Trigonal Hf3W2N5 from first principles

Hf3W2N5 was modelled from Hf3Ti2N5 (R-3m; itself made from HfN by substitution) by replacing Ti by W.

How was it computed?
VASP relaxed the cell in PBEsol, with PBE PAW potentials (N, Hf_pv, W_sv), a 520 eV cutoff, Gaussian smearing of 0.1 eV. A copy was also relaxed with the machine-learned potential MACE-MPA-0.

Computing times, on virtual CPUs of a shared server
Method | k-points | One run
PBEsol (VASP) | 11×11×11 | 4 min on 2 CPUs
rSCAN (VASP) | 11×11×11 | 2.5 min on 6 CPUs
MACE-MPA-0 | n/a | under 1 s on 1 CPU
One run is the wall time to compute the 10-atom cell from scratch, at fixed geometry with those k-points, plus any analysis of its bands, orbitals and charges, which differs between methods.

A machine-learned potential finds that this structure, once disturbed, distorts and gains at least 30 meV per atom. The density of states is a broadened average over interpolated bands, and can be 20% or more from the value at the Fermi level itself.

Where are the atoms?
The crystal is trigonal (R-3m). Its primitive cell in POSCAR format:
Hf3W2N5
1.0
0 -2.7224 1.5718
0 0 3.1435
-12.5445 -0.9075 -1.5718
N W Hf
5 2 3
Direct
0.0981 0.8037 0.7056
0.6998 0.6005 0.9007
0.3002 0.3995 0.0993
0.9019 0.1963 0.2944
0.5 0 0.5
0.399 0.2021 0.8031
0.601 0.7979 0.1969
0.7988 0.4023 0.6035
0 0 0
0.2012 0.5977 0.3965

What does the calculation predict?
Method | Formation energy (eV/atom) | Volume per atom (Å³) | Bulk modulus (GPa) | Density of states at E_F (states/eV per atom)
PBEsol | −1.200 | 10.74 | n/a | 0.40
MACE-MPA-0 | −1.076 | 11.15 | 283 | n/a

It has no band gap in PBEsol, and the states at the Fermi level are mainly W d and Hf d.

What is known of its stability?
At 0 K, MACE-MPA-0 finds it unstable, with imaginary vibration in a supercell of 40 atoms (down to 116i cm⁻¹).